Triclinic AlPO3Se from first principles

AlPO3Se was built from AlPS3Se (P1) by replacing S by O.

How was it computed?
r2SCAN: meta-GGA DFT, gave the structure
HSE06: hybrid DFT, at the r2SCAN geometry
PBEsol: plane-wave DFT, relaxed for itself
SevenNet-l3i5: machine-learned potential, relaxed for itself

Computing times, on virtual CPUs of a shared AMD EPYC server
Method | k-points | One run
r2SCAN | 7×7×7 | 2.2 min on 1 CPU
PBEsol | 7×7×7 | 1.9 min on 1 CPU
r2SCAN+rVV10 | 7×7×7 | 1.8 min on 2 CPUs
HSE06 | 4×4×4 | 80 s on 1 CPU
SevenNet-l3i5 | n/a | under 1 s on 1 CPU
One run is the wall time to compute the 6-atom cell from scratch, at fixed geometry with those k-points, plus any analysis of its bands, orbitals and charges, which differs between methods.

The formation energy's elemental references include orthorhombic P.

What does the calculation predict?
Band gap (eV): r2SCAN gives 4.28, HSE06 gives 4.98, PBEsol gives 3.61
Formation energy (eV/atom): r2SCAN gives −2.180, PBEsol gives −2.019, SevenNet-l3i5 gives −1.996
Volume per atom (Å³): r2SCAN gives 18.00, PBEsol gives 18.00, SevenNet-l3i5 gives 18.85
Mean static permittivity: r2SCAN gives 4.9, PBEsol gives 5.2
Bulk modulus (GPa): PBEsol gives 24, SevenNet-l3i5 gives 23
Harmonic-mean electron mass (m_e): r2SCAN gives 0.468, PBEsol gives 0.455

In r2SCAN the gap is direct; the valence edge is mainly Se p.

What is known of its stability?
At 0 K, r2SCAN finds no imaginary vibration at the zone centre, though SevenNet-l3i5 finds a vibration that is very soft or unstable.

Where are the atoms?
The crystal is triclinic, P1 (No. 1), with a = 4.916 Å, b = 5.086 Å, c = 5.603 Å, α = 113.5°, β = 92.3°, γ = 118.6°. Its sites are Al (0.984, 0.010, 0.011); P (0.728, 0.482, 0.223); O (0.827, 0.257, 0.023), (0.739, 0.730, 0.127), (0.382, 0.265, 0.228); Se (0.098, 0.747, 0.606). Al has 3 O at 1.74 to 1.76 and 1 Se at 2.38 Å; P has 3 O at 1.53 to 1.54 and 1 Se at 2.18 Å.